Relaxed structures: La5Ag4Al

In La5Ag4Al, every Al atom was replaced by Si, Zn, Cd or Sn. Each began in the structure of La5Ag4Al, and the atoms and the lattice relaxed within its symmetry.

La5Ag4Al (P4/mmm), relaxed in PBEsol (VASP):
{"group": "P4/mmm", "cell": {"a": 3.728, "c": 18.964}, "sites": [["Ag", "2h", 0.5, 0.5, 0.0993], ["Ag", "2h", 0.5, 0.5, 0.3001], ["Al", "1d", 0.5, 0.5, 0.5], ["La", "1a", 0, 0, 0], ["La", "2g", 0, 0, 0.1999], ["La", "2g", 0, 0, 0.4003]]}

La5Ag4Si (P4/mmm), relaxed in PBEsol (VASP):
{"group": "P4/mmm", "cell": {"a": 3.789, "c": 18.093}, "sites": [["Ag", "2h", 0.5, 0.5, 0.1003], ["Ag", "2h", 0.5, 0.5, 0.3053], ["La", "1a", 0, 0, 0], ["La", "2g", 0, 0, 0.2048], ["La", "2g", 0, 0, 0.413], ["Si", "1d", 0.5, 0.5, 0.5]]}

La5Ag4Zn (P4/mmm), relaxed in PBEsol (VASP):
{"group": "P4/mmm", "cell": {"a": 3.725, "c": 18.833}, "sites": [["Ag", "2h", 0.5, 0.5, 0.1001], ["Ag", "2h", 0.5, 0.5, 0.3028], ["La", "1a", 0, 0, 0], ["La", "2g", 0, 0, 0.2019], ["La", "2g", 0, 0, 0.4044], ["Zn", "1d", 0.5, 0.5, 0.5]]}

La5Ag4Cd (P4/mmm), relaxed in PBEsol (VASP):
{"group": "P4/mmm", "cell": {"a": 3.757, "c": 19.027}, "sites": [["Ag", "2h", 0.5, 0.5, 0.098], ["Ag", "2h", 0.5, 0.5, 0.2957], ["Cd", "1d", 0.5, 0.5, 0.5], ["La", "1a", 0, 0, 0], ["La", "2g", 0, 0, 0.1974], ["La", "2g", 0, 0, 0.3939]]}

La5Ag4Sn (P4/mmm), relaxed in r2SCAN (VASP):
{"group": "P4/mmm", "cell": {"a": 3.818, "c": 19.434}, "sites": [["Ag", "2h", 0.5, 0.5, 0.0986], ["Ag", "2h", 0.5, 0.5, 0.2909], ["La", "1a", 0, 0, 0], ["La", "2g", 0, 0, 0.1963], ["La", "2g", 0, 0, 0.3946], ["Sn", "1d", 0.5, 0.5, 0.5]]}

La5Ag4Sn (P4/mmm), relaxed in PBEsol (VASP):
{"group": "P4/mmm", "cell": {"a": 3.724, "c": 19.379}, "sites": [["Ag", "2h", 0.5, 0.5, 0.0984], ["Ag", "2h", 0.5, 0.5, 0.2909], ["La", "1a", 0, 0, 0], ["La", "2g", 0, 0, 0.1959], ["La", "2g", 0, 0, 0.3935], ["Sn", "1d", 0.5, 0.5, 0.5]]}

La5Ag4Sn (P4/mmm), held on the lattice of La5Ag4Al, relaxed in r2SCAN (VASP):
{"group": "P4/mmm", "cell": {"a": 3.792, "c": 19.264}, "sites": [["Ag", "2h", 0.5, 0.5, 0.0984], ["Ag", "2h", 0.5, 0.5, 0.291], ["La", "1a", 0, 0, 0], ["La", "2g", 0, 0, 0.1962], ["La", "2g", 0, 0, 0.3943], ["Sn", "1d", 0.5, 0.5, 0.5]]}

La5Ag4Sn (P4/mmm), held on the lattice of La5Ag4Al, relaxed in PBEsol (VASP):
{"group": "P4/mmm", "cell": {"a": 3.728, "c": 18.964}, "sites": [["Ag", "2h", 0.5, 0.5, 0.0981], ["Ag", "2h", 0.5, 0.5, 0.291], ["La", "1a", 0, 0, 0], ["La", "2g", 0, 0, 0.1959], ["La", "2g", 0, 0, 0.3932], ["Sn", "1d", 0.5, 0.5, 0.5]]}
